Relaxed structures: NbMn2S6

In a sheet of NbMn2S6, one S atom in 18 (next to 1 Mn and 2 Nb) was replaced by O or As. All runs used one cell of 27 atoms, in which the atoms and the in-plane lattice relaxed.

A sheet of NbMn2S6, spin-polarized, relaxed in r2SCAN:
27
Lattice="-5.0423 8.662 0 -5.0423 -8.662 0 0 0 16.0091" pbc="T T F"
S -8.404 1.041 6.526
S -5.042 1.041 6.526
S -1.681 1.041 6.526
S -6.723 -2.017 6.582
S -3.362 -2.017 6.582
S -5.042 6.645 6.582
S -5.042 -4.818 6.729
S -6.723 3.844 6.729
S -3.362 3.844 6.729
Mn -8.404 -2.87 7.99
Mn -5.042 -2.87 7.99
Mn -1.681 -2.87 7.99
Nb -6.723 0 8.005
Nb -3.362 0 8.005
Nb 0 0 8.005
Mn -8.404 2.87 8.019
Mn -5.042 2.87 8.019
Mn -1.681 2.87 8.019
S -6.723 -3.844 9.28
S -3.362 -3.844 9.28
S -5.042 4.818 9.28
S -5.042 -6.645 9.427
S -6.723 2.017 9.427
S -3.362 2.017 9.427
S -8.404 -1.041 9.483
S -5.042 -1.041 9.483
S -1.681 -1.041 9.483

A sheet of NbMn2S6, spin-polarized, relaxed in PBEsol:
27
Lattice="-4.8446 8.229 0 -4.8446 -8.229 0 0 0 16.0091" pbc="T T F"
S -6.46 -1.931 6.509
S -3.23 -1.931 6.509
S -8.074 0.993 6.451
S -4.845 0.993 6.451
S -1.615 0.993 6.451
S -4.845 6.298 6.509
S -4.845 -4.58 6.762
S -6.46 3.649 6.762
S -3.23 3.649 6.762
Mn -8.074 -2.618 7.978
Mn -4.845 -2.618 7.978
Mn -1.615 -2.618 7.978
Nb -6.46 0 8.005
Nb -3.23 0 8.005
Nb 0 0 8.005
Mn -8.074 2.618 8.031
Mn -4.845 2.618 8.031
Mn -1.615 2.618 8.031
S -6.46 -3.649 9.247
S -3.23 -3.649 9.247
S -4.845 4.58 9.247
S -4.845 -6.298 9.501
S -6.46 1.931 9.501
S -3.23 1.931 9.501
S -8.074 -0.993 9.558
S -4.845 -0.993 9.558
S -1.615 -0.993 9.558

A sheet of NbMn2S6, spin-polarized, relaxed in r2SCAN+rVV10:
27
Lattice="-5.0183 8.6162 0 -5.0183 -8.6162 0 0 0 16.0091" pbc="T T F"
S -8.364 1.037 6.52
S -5.018 1.037 6.52
S -1.673 1.037 6.52
S -6.691 -2.008 6.576
S -3.346 -2.008 6.576
S -5.018 6.609 6.576
S -5.018 -4.793 6.725
S -6.691 3.823 6.725
S -3.346 3.823 6.725
Mn -8.364 -2.852 7.99
Mn -5.018 -2.852 7.99
Mn -1.673 -2.852 7.99
Nb -6.691 0 8.005
Nb -3.346 0 8.005
Nb 0 0 8.005
Mn -8.364 2.852 8.019
Mn -5.018 2.852 8.019
Mn -1.673 2.852 8.019
S -6.691 -3.823 9.284
S -3.346 -3.823 9.284
S -5.018 4.793 9.284
S -5.018 -6.609 9.433
S -6.691 2.008 9.433
S -3.346 2.008 9.433
S -8.364 -1.037 9.489
S -5.018 -1.037 9.489
S -1.673 -1.037 9.489

A sheet of NbMn2S6, spin-polarized, relaxed in HSE06 (doubtful):
27
Lattice="-5.1584 8.8795 0 -5.1584 -8.8795 0 0 0 16.0091" pbc="T T F"
S -6.878 -1.998 6.627
S -3.439 -1.998 6.627
S -8.597 1.052 6.577
S -5.158 1.052 6.577
S -1.719 1.052 6.577
S -5.158 6.882 6.627
S -5.158 -4.905 6.705
S -6.878 3.975 6.705
S -3.439 3.975 6.705
Mn -6.878 -5.903 8.004
Mn -3.439 -5.903 8.004
Mn -5.158 -2.976 8.005
Nb -6.878 0 8.005
Nb -3.439 0 8.005
Nb 0 0 8.005
Mn -5.158 2.976 8.004
Mn -6.878 5.903 8.005
Mn -3.439 5.903 8.005
S -6.878 -3.975 9.305
S -3.439 -3.975 9.305
S -5.158 4.905 9.305
S -5.158 -6.882 9.382
S -8.597 -1.052 9.432
S -5.158 -1.052 9.432
S -1.719 -1.052 9.432
S -6.878 1.998 9.382
S -3.439 1.998 9.382

O substituting for S (next to 1 Mn and 2 Nb) in a sheet of NbMn2S6, 1 in 18, spin-polarized, relaxed in r2SCAN:
27
Lattice="-5.0287 8.5917 0 -5.0282 -8.5914 0 0 0 16.0091" pbc="T T F"
S -5.035 1.046 6.35
S -6.763 -1.999 6.57
S -3.298 -2 6.57
S -8.404 1.015 6.623
S -1.662 1.017 6.62
S -5.031 6.594 6.607
S -5.031 -4.786 6.761
S -6.669 3.758 6.779
S -3.393 3.759 6.777
Mn -5.031 -2.782 7.913
Nb -6.56 0.166 8.009
Nb -3.496 0.165 8.002
Mn -5.029 2.632 8.048
Mn -6.697 5.7 8.004
Mn -3.364 5.7 8.003
Mn -8.378 2.867 8.068
Mn -1.686 2.868 8.068
Nb -5.028 8.441 8.171
O -5.033 -0.94 8.727
S -3.379 -3.75 9.298
S -6.683 -3.749 9.298
S -5.03 4.677 9.275
S -5.032 -6.592 9.448
S -8.276 -1.017 9.493
S -1.789 -1.016 9.49
S -6.697 1.985 9.532
S -3.363 1.983 9.53

O substituting for S (next to 1 Mn and 2 Nb) in a sheet of NbMn2S6, 1 in 18, spin-polarized, relaxed in PBEsol (doubtful: the cells may be in different spin or electronic states, so their differences needn't come from the stated change):
27
Lattice="-4.9062 8.3376 0 -4.9062 -8.3376 0 0 0 16.0091" pbc="T T F"
S -4.911 1.033 6.329
S -6.594 -1.949 6.552
S -3.223 -1.949 6.552
S -8.212 0.994 6.58
S -1.608 0.996 6.578
S -4.908 6.382 6.568
S -4.908 -4.673 6.769
S -6.486 3.653 6.793
S -3.331 3.654 6.792
Mn -4.909 -2.716 7.92
Nb -6.427 0.173 7.998
Nb -3.388 0.175 7.996
Mn -6.533 5.57 8.009
Mn -3.285 5.57 8.009
Mn -4.908 2.511 8.056
Mn -8.159 2.759 8.073
Mn -1.658 2.759 8.073
Nb -4.907 8.172 8.153
O -4.909 -0.909 8.749
S -6.523 -3.642 9.298
S -3.294 -3.642 9.298
S -4.908 4.524 9.258
S -4.909 -6.388 9.463
S -8.066 -0.984 9.519
S -1.754 -0.983 9.517
S -6.526 1.944 9.565
S -3.29 1.944 9.564

O substituting for S (next to 1 Mn and 2 Nb) in a sheet of NbMn2S6, 1 in 18, spin-polarized, relaxed in r2SCAN+rVV10:
27
Lattice="-5.0041 8.5466 0 -5.0049 -8.5471 0 0 0 16.0091" pbc="T T F"
S -5.009 1.04 6.346
S -6.73 -1.99 6.566
S -3.284 -1.99 6.565
S -8.364 1.011 6.614
S -1.652 1.012 6.612
S -5.006 6.558 6.6
S -5.008 -4.766 6.757
S -6.635 3.737 6.776
S -3.378 3.738 6.773
Mn -5.008 -2.769 7.914
Nb -6.535 0.167 8.008
Nb -3.477 0.166 8.003
Mn -5.004 2.613 8.049
Mn -6.664 5.673 8.003
Mn -3.348 5.671 8.003
Mn -8.338 2.851 8.069
Mn -1.679 2.852 8.069
Nb -5.005 8.4 8.167
O -5.008 -0.939 8.731
S -6.651 -3.73 9.303
S -3.363 -3.73 9.302
S -5.006 4.652 9.279
S -5.008 -6.557 9.454
S -8.235 -1.013 9.497
S -1.78 -1.011 9.496
S -6.666 1.976 9.539
S -3.347 1.974 9.538

As substituting for S (next to 1 Mn and 2 Nb) in a sheet of NbMn2S6, 1 in 18, spin-polarized, relaxed in r2SCAN:
27
Lattice="-5.0524 8.6946 0 -5.0524 -8.6946 0 0 0 16.0091" pbc="T T F"
S -6.748 -2.027 6.542
S -3.357 -2.027 6.542
S -8.394 1.052 6.533
S -1.711 1.052 6.533
S -5.052 1.02 6.576
S -5.052 6.683 6.629
S -5.052 -4.816 6.682
S -6.745 3.859 6.719
S -3.36 3.859 6.719
Nb -5.052 -8.553 7.957
Mn -6.733 -5.784 8.005
Mn -3.372 -5.784 8.005
Mn -8.424 -2.888 7.991
Mn -5.052 -2.886 7.964
Mn -1.681 -2.888 7.991
Nb -6.694 -0.135 8.017
Nb -3.411 -0.135 8.017
Mn -5.052 2.889 8.012
S -6.712 -3.839 9.28
S -3.393 -3.839 9.28
S -5.052 4.844 9.277
S -5.052 -6.659 9.443
S -6.747 2.021 9.369
S -3.357 2.021 9.369
S -8.451 -1.055 9.454
S -1.654 -1.055 9.454
As -5.052 -1.016 9.764

As substituting for S (next to 1 Mn and 2 Nb) in a sheet of NbMn2S6, 1 in 18, spin-polarized, relaxed in PBEsol:
27
Lattice="-4.8414 8.2326 0 -4.8414 -8.2326 0 0 0 16.0091" pbc="T T F"
S -8.11 0.998 6.44
S -4.841 1.024 6.422
S -1.573 0.998 6.44
S -6.449 -1.925 6.503
S -3.234 -1.925 6.503
S -4.841 6.292 6.516
S -6.469 3.641 6.745
S -3.213 3.641 6.745
S -4.841 -4.584 6.812
Nb -6.485 0.05 7.936
Nb -3.198 0.05 7.936
Mn -8.071 -2.662 7.974
Mn -1.612 -2.662 7.974
Mn -4.841 -2.546 7.952
Mn -8.055 2.606 8.038
Mn -1.628 2.606 8.038
Mn -4.841 2.667 8.019
Nb -4.841 8.209 8.027
S -6.433 -3.628 9.243
S -3.25 -3.628 9.243
S -4.841 4.585 9.269
S -4.841 -6.319 9.503
S -8.016 -1.006 9.54
S -1.667 -1.006 9.54
S -6.428 1.905 9.5
S -3.254 1.905 9.5
As -4.841 -1.054 9.764

As substituting for S (next to 1 Mn and 2 Nb) in a sheet of NbMn2S6, 1 in 18, spin-polarized, relaxed in r2SCAN+rVV10:
27
Lattice="-5.027 8.648 0 -5.027 -8.648 0 0 0 16.0091" pbc="T T F"
S -6.715 -2.016 6.536
S -3.339 -2.016 6.536
S -8.352 1.047 6.528
S -1.702 1.047 6.528
S -5.027 1.017 6.568
S -5.027 6.645 6.621
S -5.027 -4.791 6.677
S -6.711 3.838 6.714
S -3.343 3.838 6.714
Nb -5.027 -8.516 7.962
Mn -6.698 -5.755 8.005
Mn -3.356 -5.755 8.005
Mn -8.381 -2.87 7.99
Mn -5.027 -2.869 7.962
Mn -1.673 -2.87 7.99
Nb -6.664 -0.129 8.017
Nb -3.39 -0.129 8.017
Mn -5.027 2.873 8.012
S -6.678 -3.818 9.282
S -3.376 -3.818 9.282
S -5.027 4.818 9.282
S -5.027 -6.622 9.448
S -6.714 2.011 9.376
S -3.34 2.011 9.376
S -8.407 -1.052 9.465
S -1.647 -1.052 9.465
As -5.027 -1.015 9.764

As substituting for S (next to 1 Mn and 2 Nb) in a sheet of NbMn2S6, 1 in 18, spin-polarized, relaxed in HSE06:
27
Lattice="-5.191 8.8466 0 -5.191 -8.8466 0 0 0 16.0091" pbc="T T F"
S -5.191 6.941 6.358
S -6.89 -2.018 6.594
S -3.492 -2.018 6.594
S -8.559 1.11 6.563
S -1.823 1.11 6.563
S -5.191 -4.886 6.745
S -5.191 1.015 6.653
S -6.922 3.942 6.775
S -3.46 3.942 6.775
Nb -5.191 8.817 7.6
Mn -8.644 -2.96 8.038
Mn -1.738 -2.96 8.038
Nb -6.873 -0.184 8.028
Nb -3.509 -0.184 8.028
Mn -6.905 -5.867 8.059
Mn -3.477 -5.867 8.059
Mn -5.191 -2.994 8.069
Mn -5.191 2.95 8.054
S -5.191 -6.901 9.281
S -8.748 -0.958 9.335
S -1.634 -0.958 9.335
S -5.191 4.93 9.309
S -6.788 -3.972 9.415
S -3.594 -3.972 9.415
S -6.939 2.031 9.352
S -3.443 2.031 9.352
As -5.191 -0.967 9.736
